Trigonal TiTaNb2Ir8 from first principles

TiTaNb2Ir8 was modelled from TiTaNb2Co8 (R3m; itself made from NbCo2 by substitution) by replacing Co by Ir.

Method
We optimised the atoms and lattice with plane-wave r2SCAN in VASP, keeping the symmetry. For comparison we relaxed it with PBEsol (VASP) and the machine-learned potential PET-OMat-S.

Computing times, on virtual CPUs of a shared Intel Xeon server
Method | k-points | One run
r2SCAN (VASP) | 8×8×8 | not given
r2SCAN (GPAW) | 8×8×8 | 39 min on 8 CPUs
PBEsol (VASP) | 8×8×8 | not given
r2SCAN+rVV10 (VASP) | 8×8×8 | not given
PET-OMat-S | n/a | under 1 s on 1 CPU
One run is the wall time to compute the 12-atom cell from scratch, at fixed geometry with those k-points, plus any analysis of its bands, orbitals and charges, which differs between methods.

A machine-learned potential finds that this structure, once disturbed, distorts and gains at least 181 meV per atom. The density of states is a broadened average over interpolated bands, and can be 20% or more from the value at the Fermi level itself.

Structure
{"space_group": "R3m (No. 160, hexagonal axes)", "abc_angstrom": [5.132, 5.132, 25.427], "angles": [90, 90, 120], "sites": [["Ti", "3a", 0, 0, 0.9864], ["Ir", "9b", 0.3302, 0.1651, 0.2283], ["Ir", "3a", 0, 0, 0.3124], ["Ir", "9b", 0.0036, 0.5018, 0.0631], ["Ir", "3a", 0, 0, 0.8125], ["Nb", "3a", 0, 0, 0.6375], ["Nb", "3a", 0, 0, 0.5117], ["Ta", "3a", 0, 0, 0.115]]}

Stability
At 0 K, PET-OMat-S finds it unstable, with imaginary vibration at the zone centre (down to 99i cm⁻¹).

Properties
Formation energy (eV/atom): r2SCAN gives −0.313, PBEsol gives −0.263, PET-OMat-S gives −0.284
Volume per atom (Å³): r2SCAN gives 16.11, PBEsol gives 15.81, PET-OMat-S gives 16.32
Density of states within 0.4 eV of E_F (states/eV per atom): r2SCAN gives 0.97, PBEsol gives 1.04

It has no band gap in r2SCAN.